Relaxed structures: Co2NiCu

Biaxial strain was applied to Co2NiCu in the (10-10) plane. Positive strain is tensile. The atoms and the rest of the lattice relaxed, so that the only stress is the imposed one.

Co2NiCu (R3m), +0.8% biaxial strain in the (10-10) plane, spin-polarized, relaxed in PBEsol (VASP):
{"group": "Cm", "cell": {"a": 4.235, "b": 2.479, "c": 8.28, "beta": 100.22}, "sites": [["Co", "2a", 0.0006, 0.5, 0.5027], ["Co", "2a", 0.2477, 0, 0.7414], ["Cu", "2a", 0.0001, 0, 0.0004], ["Ni", "2a", 0.2516, 0.5, 0.2555]]}

Co2NiCu (R3m), +1.6% biaxial strain in the (10-10) plane, spin-polarized, relaxed in PBEsol (VASP):
{"group": "Cm", "cell": {"a": 4.21, "b": 2.499, "c": 8.353, "beta": 100.51}, "sites": [["Co", "2a", 0.2516, 0.5, 0.2591], ["Co", "2a", 0.4998, 0, 0.4972], ["Cu", "2a", 0.4999, 0.5, 0.9996], ["Ni", "2a", 0.2487, 0, 0.7441]]}

Co2NiCu (R3m), +2.4% biaxial strain in the (10-10) plane, spin-polarized, relaxed in PBEsol (VASP):
{"group": "Cm", "cell": {"a": 4.186, "b": 2.518, "c": 8.427, "beta": 100.85}, "sites": [["Co", "2a", 0.0002, 0.5, 0.4971], ["Co", "2a", 0.2508, 0.5, 0.2595], ["Cu", "2a", 0.4999, 0.5, 0.9995], ["Ni", "2a", 0.2491, 0, 0.7438]]}

Co2NiCu (R3m), +2.4% biaxial strain in the (10-10) plane, other dimensions held, spin-polarized, relaxed in PBEsol (VASP):
{"group": "Cm", "cell": {"a": 4.26, "b": 2.518, "c": 8.399, "beta": 99.73}, "sites": [["Co", "2a", 0.0009, 0.5, 0.5029], ["Co", "2a", 0.2459, 0, 0.7402], ["Cu", "2a", 0, 0, 0.0005], ["Ni", "2a", 0.2532, 0.5, 0.2564]]}
